Relaxed structures: La2Sc4As2S

In La2Sc4As2S, every As atom was replaced by P, Sb or Bi. Each began in the structure of La2Sc4As2S, and the atoms and the lattice relaxed within its symmetry.

La2Sc4As2S (Cm), relaxed in r2SCAN+D3(BJ):
{"group": "Cm", "cell": {"a": 12.317, "b": 3.845, "c": 8.989, "beta": 92.37}, "sites": [["As", "2a", 0.2405, 0.5, 0.2453], ["As", "2a", 0.267, 0, 0.7513], ["La", "2a", 0.1266, 0.5, 0.9247], ["La", "2a", 0.3802, 0, 0.4445], ["S", "2a", 0.4732, 0.5, 0.0168], ["Sc", "2a", 0.0868, 0, 0.2603], ["Sc", "2a", 0.1628, 0.5, 0.5538], ["Sc", "2a", 0.3425, 0, 0.0614], ["Sc", "2a", 0.4203, 0.5, 0.742]]}

La2Sc4P2S (Cm), relaxed in PBEsol:
{"group": "Cm", "cell": {"a": 12.323, "b": 3.735, "c": 8.628, "beta": 91.36}, "sites": [["La", "2a", 0.1282, 0.5, 0.9198], ["La", "2a", 0.3775, 0, 0.4356], ["P", "2a", 0.2357, 0.5, 0.2445], ["P", "2a", 0.2712, 0, 0.7484], ["S", "2a", 0.4736, 0.5, 0.0259], ["Sc", "2a", 0.0915, 0, 0.2664], ["Sc", "2a", 0.1682, 0.5, 0.557], ["Sc", "2a", 0.3361, 0, 0.057], ["Sc", "2a", 0.4179, 0.5, 0.7452]]}

La2Sc4P2S (Cm), relaxed in r2SCAN+D3(BJ):
{"group": "Cm", "cell": {"a": 12.376, "b": 3.771, "c": 8.738, "beta": 91.8}, "sites": [["La", "2a", 0.1281, 0.5, 0.92], ["La", "2a", 0.3781, 0, 0.4389], ["P", "2a", 0.2376, 0.5, 0.2437], ["P", "2a", 0.2703, 0, 0.7508], ["S", "2a", 0.4728, 0.5, 0.0244], ["Sc", "2a", 0.0938, 0, 0.2635], ["Sc", "2a", 0.1673, 0.5, 0.5562], ["Sc", "2a", 0.3361, 0, 0.0579], ["Sc", "2a", 0.4159, 0.5, 0.7448]]}

La2Sc4Sb2S (Cm), relaxed in PBEsol:
{"group": "Cm", "cell": {"a": 12.204, "b": 3.995, "c": 9.309, "beta": 91.97}, "sites": [["La", "2a", 0.1215, 0.5, 0.9349], ["La", "2a", 0.3855, 0, 0.4498], ["S", "2a", 0.4722, 0.5, 0.0105], ["Sb", "2a", 0.2437, 0.5, 0.2505], ["Sb", "2a", 0.2634, 0, 0.7492], ["Sc", "2a", 0.07, 0, 0.2593], ["Sc", "2a", 0.1563, 0.5, 0.5503], ["Sc", "2a", 0.3492, 0, 0.0587], ["Sc", "2a", 0.438, 0.5, 0.7368]]}

La2Sc4Sb2S (Cm), relaxed in r2SCAN+D3(BJ):
{"group": "Cm", "cell": {"a": 12.23, "b": 4.048, "c": 9.385, "beta": 91.82}, "sites": [["La", "2a", 0.1214, 0.5, 0.9375], ["La", "2a", 0.3864, 0, 0.4501], ["S", "2a", 0.4704, 0.5, 0.0077], ["Sb", "2a", 0.2455, 0.5, 0.2518], ["Sb", "2a", 0.2617, 0, 0.7508], ["Sc", "2a", 0.0718, 0, 0.2568], ["Sc", "2a", 0.158, 0.5, 0.5514], ["Sc", "2a", 0.3483, 0, 0.0601], ["Sc", "2a", 0.4365, 0.5, 0.7336]]}

La2Sc4Bi2S (Cm), relaxed in PBEsol:
{"group": "Cm", "cell": {"a": 12.225, "b": 4.042, "c": 9.483, "beta": 92.22}, "sites": [["Bi", "2a", 0.2456, 0.5, 0.2508], ["Bi", "2a", 0.2619, 0, 0.75], ["La", "2a", 0.1199, 0.5, 0.9369], ["La", "2a", 0.3866, 0, 0.4533], ["S", "2a", 0.472, 0.5, 0.0085], ["Sc", "2a", 0.0642, 0, 0.2582], ["Sc", "2a", 0.1526, 0.5, 0.5489], ["Sc", "2a", 0.3527, 0, 0.0583], ["Sc", "2a", 0.4445, 0.5, 0.7351]]}

La2Sc4Bi2S (Cm), relaxed in r2SCAN+D3(BJ):
{"group": "Cm", "cell": {"a": 12.239, "b": 4.096, "c": 9.545, "beta": 92.01}, "sites": [["Bi", "2a", 0.2473, 0.5, 0.2523], ["Bi", "2a", 0.26, 0, 0.7517], ["La", "2a", 0.1198, 0.5, 0.9397], ["La", "2a", 0.3875, 0, 0.453], ["S", "2a", 0.4699, 0.5, 0.0056], ["Sc", "2a", 0.0664, 0, 0.2557], ["Sc", "2a", 0.1555, 0.5, 0.5507], ["Sc", "2a", 0.3513, 0, 0.0601], ["Sc", "2a", 0.4423, 0.5, 0.7314]]}

La2Sc4Sb2S (Cm), held on the lattice of La2Sc4As2S, relaxed in r2SCAN:
{"group": "Cm", "cell": {"a": 12.431, "b": 3.869, "c": 9.07, "beta": 92.68}, "sites": [["La", "2a", 0.122, 0.5, 0.9307], ["La", "2a", 0.3889, 0, 0.4481], ["S", "2a", 0.4718, 0.5, 0.0109], ["Sb", "2a", 0.2395, 0.5, 0.2522], ["Sb", "2a", 0.2675, 0, 0.7479], ["Sc", "2a", 0.0688, 0, 0.264], ["Sc", "2a", 0.1523, 0.5, 0.553], ["Sc", "2a", 0.3489, 0, 0.0625], ["Sc", "2a", 0.4403, 0.5, 0.7306]]}

La2Sc4Sb2S (Cm), held on the lattice of La2Sc4As2S, relaxed in PBEsol:
{"group": "Cm", "cell": {"a": 12.281, "b": 3.809, "c": 8.88, "beta": 92.03}, "sites": [["La", "2a", 0.1219, 0.5, 0.9304], ["La", "2a", 0.3905, 0, 0.4449], ["S", "2a", 0.4715, 0.5, 0.0122], ["Sb", "2a", 0.2374, 0.5, 0.2537], ["Sb", "2a", 0.2698, 0, 0.7464], ["Sc", "2a", 0.066, 0, 0.2672], ["Sc", "2a", 0.1516, 0.5, 0.5546], ["Sc", "2a", 0.3475, 0, 0.0614], ["Sc", "2a", 0.4439, 0.5, 0.7292]]}

La2Sc4Sb2S (Cm), held on the lattice of La2Sc4As2S, relaxed in r2SCAN+D3(BJ):
{"group": "Cm", "cell": {"a": 12.316, "b": 3.845, "c": 8.99, "beta": 92.4}, "sites": [["La", "2a", 0.122, 0.5, 0.9312], ["La", "2a", 0.3907, 0, 0.4468], ["S", "2a", 0.4707, 0.5, 0.0105], ["Sb", "2a", 0.2386, 0.5, 0.2539], ["Sb", "2a", 0.2686, 0, 0.7474], ["Sc", "2a", 0.0669, 0, 0.2653], ["Sc", "2a", 0.1523, 0.5, 0.5542], ["Sc", "2a", 0.3475, 0, 0.0629], ["Sc", "2a", 0.4427, 0.5, 0.7279]]}
